Relaxed structures: Pd3FeAg2

In Pd3FeAg2, a fraction x of the Fe atoms was replaced by Co. Every composition used one cell of 12 atoms with 2 of these sites, and the atoms and the lattice relaxed.

Pd3FeAg2 (P4/mmm), spin-polarized, relaxed in GAM (VASP):
{"group": "P4/mmm", "cell": {"a": 2.927, "c": 11.585}, "sites": [["Ag", "2g", 0, 0, 0.324], ["Fe", "1a", 0, 0, 0], ["Pd", "1d", 0.5, 0.5, 0.5], ["Pd", "2h", 0.5, 0.5, 0.1453]]}

Pd3FeAg2 (P4/mmm), spin-polarized, relaxed in r2SCAN+rVV10 (our DFT code):
{"group": "P4/mmm", "cell": {"a": 2.884, "c": 10.924}, "sites": [["Ag", "2g", 0, 0, 0.3257], ["Fe", "1a", 0, 0, 0], ["Pd", "1d", 0.5, 0.5, 0.5], ["Pd", "2h", 0.5, 0.5, 0.1448]]}

Pd3FeAg2 (P4/mmm), spin-polarized, relaxed in HSE06 (our DFT code):
{"group": "P4/mmm", "cell": {"a": 2.986, "c": 10.526}, "sites": [["Ag", "2g", 0, 0, 0.3255], ["Fe", "1a", 0, 0, 0], ["Pd", "1d", 0.5, 0.5, 0.5], ["Pd", "2h", 0.5, 0.5, 0.1428]]}

Pd3FeAg2 (P4/mmm), spin-polarized, relaxed in HSE12 (our DFT code) (doubtful: it relaxed to a cell whose proportions differ from the given one's by over 8%):
{"group": "P4/mmm", "cell": {"a": 2.995, "c": 10.472}, "sites": [["Ag", "2g", 0, 0, 0.3255], ["Fe", "1a", 0, 0, 0], ["Pd", "1d", 0.5, 0.5, 0.5], ["Pd", "2h", 0.5, 0.5, 0.143]]}

Pd6FeCoAg4 (I4/mmm), spin-polarized, not the ground state, relaxed in PBEsol (our DFT code):
{"group": "I4/mmm", "cell": {"a": 3.91, "c": 23.049}, "sites": [["Ag", "4e", 0, 0, 0.1625], ["Ag", "4e", 0, 0, 0.3374], ["Co", "2a", 0, 0, 0], ["Fe", "2b", 0, 0, 0.5], ["Pd", "4d", 0, 0.5, 0.25], ["Pd", "8g", 0, 0.5, 0.0732]]}

Pd6FeCoAg4 (I4/mmm), spin-polarized, not the ground state, relaxed in GAM (VASP):
{"group": "I4/mmm", "cell": {"a": 4.097, "c": 23.402}, "sites": [["Ag", "4e", 0, 0, 0.1616], ["Ag", "4e", 0, 0, 0.3383], ["Co", "2a", 0, 0, 0], ["Fe", "2b", 0, 0, 0.5], ["Pd", "4d", 0, 0.5, 0.25], ["Pd", "8g", 0, 0.5, 0.0723]]}

Pd6FeCoAg4 (I4/mmm), spin-polarized, not the ground state, relaxed in r2SCAN+rVV10 (our DFT code):
{"group": "I4/mmm", "cell": {"a": 3.947, "c": 23.043}, "sites": [["Ag", "4e", 0, 0, 0.1629], ["Ag", "4e", 0, 0, 0.3371], ["Co", "2a", 0, 0, 0], ["Fe", "2b", 0, 0, 0.5], ["Pd", "4d", 0, 0.5, 0.25], ["Pd", "8g", 0, 0.5, 0.0736]]}

Pd6FeCoAg4 (I4/mmm), spin-polarized, not the ground state, relaxed in HSE06 (our DFT code):
{"group": "I4/mmm", "cell": {"a": 4.07, "c": 22.539}, "sites": [["Ag", "4e", 0, 0, 0.1631], ["Ag", "4e", 0, 0, 0.3368], ["Co", "2a", 0, 0, 0], ["Fe", "2b", 0, 0, 0.5], ["Pd", "4d", 0, 0.5, 0.25], ["Pd", "8g", 0, 0.5, 0.0728]]}

Pd6FeCoAg4 (I4/mmm), spin-polarized, not the ground state, relaxed in HSE12 (our DFT code):
{"group": "I4/mmm", "cell": {"a": 4.085, "c": 22.41}, "sites": [["Ag", "4e", 0, 0, 0.1632], ["Ag", "4e", 0, 0, 0.3368], ["Co", "2a", 0, 0, 0], ["Fe", "2b", 0, 0, 0.5], ["Pd", "4d", 0, 0.5, 0.25], ["Pd", "8g", 0, 0.5, 0.0728]]}

Pd3CoAg2 (P4/mmm), spin-polarized, relaxed in r2SCAN (our DFT code):
{"group": "P4/mmm", "cell": {"a": 2.811, "c": 11.503}, "sites": [["Ag", "2g", 0, 0, 0.3248], ["Co", "1a", 0, 0, 0], ["Pd", "1d", 0.5, 0.5, 0.5], ["Pd", "2h", 0.5, 0.5, 0.1449]]}

Pd3CoAg2 (P4/mmm), spin-polarized, relaxed in PBEsol (our DFT code):
{"group": "P4/mmm", "cell": {"a": 2.758, "c": 11.515}, "sites": [["Ag", "2g", 0, 0, 0.3242], ["Co", "1a", 0, 0, 0], ["Pd", "1d", 0.5, 0.5, 0.5], ["Pd", "2h", 0.5, 0.5, 0.1451]]}

Pd3CoAg2 (P4/mmm), spin-polarized, relaxed in HSE06 (our DFT code):
{"group": "P4/mmm", "cell": {"a": 2.851, "c": 11.4}, "sites": [["Ag", "2g", 0, 0, 0.3251], ["Co", "1a", 0, 0, 0], ["Pd", "1d", 0.5, 0.5, 0.5], ["Pd", "2h", 0.5, 0.5, 0.1456]]}
